Orthorhombic SrCa3Au6Ag2 from first principles

This crystal was built from Sr2Au3Ag (Fmmm) by replacing 75% of the Sr by Ca in an ordered pattern.

Method
r2SCAN: meta-GGA DFT (VASP), gave the structure
PBEsol: plane-wave DFT (VASP), relaxed for itself
PET-OMat-S: machine-learned potential, relaxed for itself

Computing times, on virtual CPUs of a shared Intel Xeon server
Method | k-points | One run
r2SCAN (VASP) | 5×5×5 | not given
r2SCAN (GPAW) | 5×5×5 | 34 min on 8 CPUs
PBEsol (VASP) | 5×5×5 | not given
PET-OMat-S | n/a | under 1 s on 1 CPU
One run is the wall time to compute the 12-atom cell from scratch, at fixed geometry with those k-points, plus any analysis of its bands, orbitals and charges, which differs between methods.

A machine-learned potential finds that this structure, once disturbed, distorts and gains at least 13 meV per atom. The density of states is a broadened average over interpolated bands, and can be 20% or more from the value at the Fermi level itself.

Structure
data_SrCa3Au6Ag2
_symmetry_space_group_name_H-M 'F222'
_symmetry_Int_Tables_number 22
_cell_length_a 7.36
_cell_length_b 9.47
_cell_length_c 16.203
_cell_angle_alpha 90
_cell_angle_beta 90
_cell_angle_gamma 90
loop_
_atom_site_label
_atom_site_fract_x
_atom_site_fract_y
_atom_site_fract_z
Ca1 0.25 0.25 0.25
Sr1 0.25 0.25 0.75
Ca2 0.2485 0 0
Ag1 0 0 0.3343
Au1 0 0 0.1661
Au2 0.0234 0.2525 0.0835

Properties
Property | Method and value
Formation energy (eV/atom) | r2SCAN gives −0.655, PBEsol gives −0.569, PET-OMat-S gives −0.626
Volume per atom (Å³) | r2SCAN gives 23.53, PBEsol gives 22.67, PET-OMat-S gives 24.08
Density of states within 0.4 eV of E_F (states/eV per atom) | r2SCAN gives 0.33, PBEsol gives 0.34

It has no band gap in r2SCAN.

Stability
At 0 K, PET-OMat-S finds it unstable, with imaginary vibration at the zone centre (down to 38i cm⁻¹).